Relaxed structures: SnGeSi

In SnGeSi, every Sn atom was replaced by Pd or Pt. Each began in the structure of SnGeSi, and the atoms and the lattice relaxed within its symmetry.

SnGeSi (Imm2), relaxed in r2SCAN (our DFT code):
{"group": "Imm2", "cell": {"a": 3.272, "b": 3.487, "c": 11.245}, "sites": [["Ge", "2a", 0, 0, 0.6209], ["Si", "2a", 0, 0, 0.0221], ["Sn", "2a", 0, 0, 0.357]]}

SnGeSi (Imm2), relaxed in PBEsol (our DFT code):
{"group": "Imm2", "cell": {"a": 3.266, "b": 3.449, "c": 10.588}, "sites": [["Ge", "2a", 0, 0, 0.634], ["Si", "2a", 0, 0, 0.0235], ["Sn", "2a", 0, 0, 0.3425]]}

SnGeSi (Imm2), relaxed in vdW-DF-cx (VASP):
{"group": "Imm2", "cell": {"a": 3.285, "b": 3.482, "c": 10.659}, "sites": [["Ge", "2a", 0, 0, 0.6355], ["Si", "2a", 0, 0, 0.0219], ["Sn", "2a", 0, 0, 0.3426]]}

SnGeSi (Imm2), relaxed in optB88-vdW (CP2K):
{"group": "Imm2", "cell": {"a": 3.335, "b": 3.635, "c": 11.472}, "sites": [["Ge", "2a", 0, 0, 0.6236], ["Si", "2a", 0, 0, 0.0233], ["Sn", "2a", 0, 0, 0.3532]]}

PdGeSi (I4mm), unstable to distortion according to a learned potential, relaxed in PBEsol (our DFT code):
{"group": "I4mm", "cell": {"a": 2.874, "c": 11.235}, "sites": [["Ge", "2a", 0, 0, 0.6723], ["Pd", "2a", 0, 0, 0.3454], ["Si", "2a", 0, 0, 0.9823]]}

PdGeSi (I4mm), unstable to distortion according to a learned potential, relaxed in vdW-DF-cx (VASP):
{"group": "I4mm", "cell": {"a": 2.899, "c": 11.295}, "sites": [["Ge", "2a", 0, 0, 0.6729], ["Pd", "2a", 0, 0, 0.346], ["Si", "2a", 0, 0, 0.9811]]}

PdGeSi (I4mm), unstable to distortion according to a learned potential, relaxed in OFR2 (VASP):
{"group": "I4mm", "cell": {"a": 2.88, "c": 11.331}, "sites": [["Ge", "2a", 0, 0, 0.6742], ["Pd", "2a", 0, 0, 0.3454], ["Si", "2a", 0, 0, 0.9804]]}

PdGeSi (I4mm), unstable to distortion according to a learned potential, relaxed in LAK (VASP):
{"group": "I4mm", "cell": {"a": 2.946, "c": 11.333}, "sites": [["Ge", "2a", 0, 0, 0.6517], ["Pd", "2a", 0, 0, 0.3577], ["Si", "2a", 0, 0, 0.9906]]}

PdGeSi (I4mm), unstable to distortion according to a learned potential, relaxed in HSE06 (our DFT code):
{"group": "I4mm", "cell": {"a": 2.896, "c": 11.168}, "sites": [["Ge", "2a", 0, 0, 0.6675], ["Pd", "2a", 0, 0, 0.3479], ["Si", "2a", 0, 0, 0.9846]]}

PdGeSi (I4mm), unstable to distortion according to a learned potential, relaxed in optB88-vdW (CP2K):
{"group": "I4mm", "cell": {"a": 2.993, "c": 11.495}, "sites": [["Ge", "2a", 0, 0, 0.6747], ["Pd", "2a", 0, 0, 0.35], ["Si", "2a", 0, 0, 0.9753]]}

PtGeSi (Imm2), unstable to distortion according to a learned potential, relaxed in PBEsol (our DFT code):
{"group": "Imm2", "cell": {"a": 2.754, "b": 3.128, "c": 11.034}, "sites": [["Ge", "2a", 0, 0, 0.6711], ["Pt", "2a", 0, 0, 0.3485], ["Si", "2a", 0, 0, 0.9804]]}

PtGeSi (Imm2), unstable to distortion according to a learned potential, relaxed in vdW-DF-cx (VASP):
{"group": "Imm2", "cell": {"a": 2.776, "b": 3.154, "c": 11.098}, "sites": [["Ge", "2a", 0, 0, 0.6713], ["Pt", "2a", 0, 0, 0.3492], ["Si", "2a", 0, 0, 0.9795]]}

PtGeSi (Imm2), unstable to distortion according to a learned potential, relaxed in OFR2 (VASP):
{"group": "Imm2", "cell": {"a": 2.752, "b": 3.18, "c": 11.051}, "sites": [["Ge", "2a", 0, 0, 0.6731], ["Pt", "2a", 0, 0, 0.3488], ["Si", "2a", 0, 0, 0.9782]]}

PtGeSi (Imm2), unstable to distortion according to a learned potential, relaxed in LAK (VASP):
{"group": "Imm2", "cell": {"a": 2.765, "b": 3.28, "c": 11.077}, "sites": [["Ge", "2a", 0, 0, 0.6638], ["Pt", "2a", 0, 0, 0.3578], ["Si", "2a", 0, 0, 0.9784]]}

PtGeSi (Imm2), unstable to distortion according to a learned potential, relaxed in HSE06 (our DFT code):
{"group": "Imm2", "cell": {"a": 2.725, "b": 3.22, "c": 11.108}, "sites": [["Ge", "2a", 0, 0, 0.6747], ["Pt", "2a", 0, 0, 0.3491], ["Si", "2a", 0, 0, 0.9763]]}

PtGeSi (Imm2), unstable to distortion according to a learned potential, relaxed in optB88-vdW (CP2K):
{"group": "Imm2", "cell": {"a": 2.829, "b": 3.279, "c": 11.34}, "sites": [["Ge", "2a", 0, 0, 0.6748], ["Pt", "2a", 0, 0, 0.3522], ["Si", "2a", 0, 0, 0.973]]}
